Relaxed structures: ZrMoS4

Hydrostatic pressure was applied to ZrMoS4. The atoms and the lattice relaxed at each pressure.

ZrMoS4 (P2/m), at 2 GPa, relaxed in rev-vdW-DF2 (VASP):
{"group": "P2/m", "cell": {"a": 5.633, "b": 3.373, "c": 5.865, "beta": 90.2}, "sites": [["Mo", "1a", 0, 0, 0], ["S", "2m", 0.2771, 0, 0.3214], ["S", "2n", 0.2696, 0.5, 0.847], ["Zr", "1f", 0, 0.5, 0.5]]}

ZrMoS4 (P2/m), at 4 GPa, relaxed in rev-vdW-DF2 (VASP):
{"group": "P2/m", "cell": {"a": 5.541, "b": 3.348, "c": 5.82, "beta": 90.17}, "sites": [["Mo", "1a", 0, 0, 0], ["S", "2m", 0.2827, 0, 0.3212], ["S", "2n", 0.2749, 0.5, 0.8466], ["Zr", "1f", 0, 0.5, 0.5]]}

ZrMoS4 (P2/m), at 8 GPa, relaxed in rev-vdW-DF2 (VASP):
{"group": "P2/m", "cell": {"a": 5.419, "b": 3.302, "c": 5.744, "beta": 90.13}, "sites": [["Mo", "1a", 0, 0, 0], ["S", "2m", 0.2909, 0, 0.3209], ["S", "2n", 0.2825, 0.5, 0.846], ["Zr", "1f", 0, 0.5, 0.5]]}
